Relaxed structures: PbSnO2

The amount of Al in PbSnO2 was varied, by putting it in place of one Sn atom in cells of 32 and 16 atoms. In each cell the atoms and the lattice relaxed.

PbSnO2 (Imma), relaxed in rev-vdW-DF2 (VASP):
{"group": "Imma", "cell": {"a": 5.536, "b": 5.592, "c": 9.956}, "sites": [["O", "8g", 0.25, 0.0104, 0.75], ["Pb", "4e", 0, 0.25, 0.1251], ["Sn", "4e", 0, 0.25, 0.6388]]}

Al substituting for Sn in PbSnO2 (Imma), 12.5% Al, relaxed in rev-vdW-DF2 (VASP):
{"group": "Fmm2", "cell": {"a": 11.023, "b": 11.16, "c": 19.52}, "sites": [["Al", "4a", 0, 0, 0.9841], ["O", "16e", 0.1182, 0.1137, 0.9979], ["O", "16e", 0.1247, 0.1298, 0.7482], ["O", "16e", 0.1251, 0.1305, 0.2502], ["O", "16e", 0.1262, 0.1204, 0.4981], ["Pb", "4a", 0, 0, 0.1857], ["Pb", "4a", 0, 0, 0.6835], ["Pb", "8b", 0.25, 0.25, 0.4329], ["Pb", "8c", 0, 0.2455, 0.5639], ["Pb", "8d", 0.249, 0, 0.8138], ["Sn", "4a", 0, 0, 0.4399], ["Sn", "8b", 0.25, 0.25, 0.1921], ["Sn", "8c", 0, 0.2483, 0.806], ["Sn", "8d", 0.2468, 0, 0.5559]]}

Al substituting for Sn in PbSnO2 (Imma), 25% Al, relaxed in rev-vdW-DF2 (VASP):
16
Lattice="-2.8177 -2.8592 -4.9308 -2.8177 -2.8592 4.9308 -5.2926 5.3791 0" pbc="T T T"
Sn -5.528 -1.61 -3.546
O -4.03 -0.23 -2.565
O -6.813 2.665 -2.565
O -6.837 -0.295 -2.399
O -4.107 -2.752 -2.257
Al -2.775 -1.472 -2.029
Pb -5.421 1.218 -1.209
Pb -5.593 -4.331 -1.083
Pb -5.444 -1.521 1.212
Pb -5.399 3.956 1.212
Sn -8.132 1.186 1.385
O -6.823 -0.13 2.531
O -4.071 -0.109 2.496
O -6.771 2.545 2.496
O -4.26 -3.051 2.673
Sn -5.421 1.218 3.649
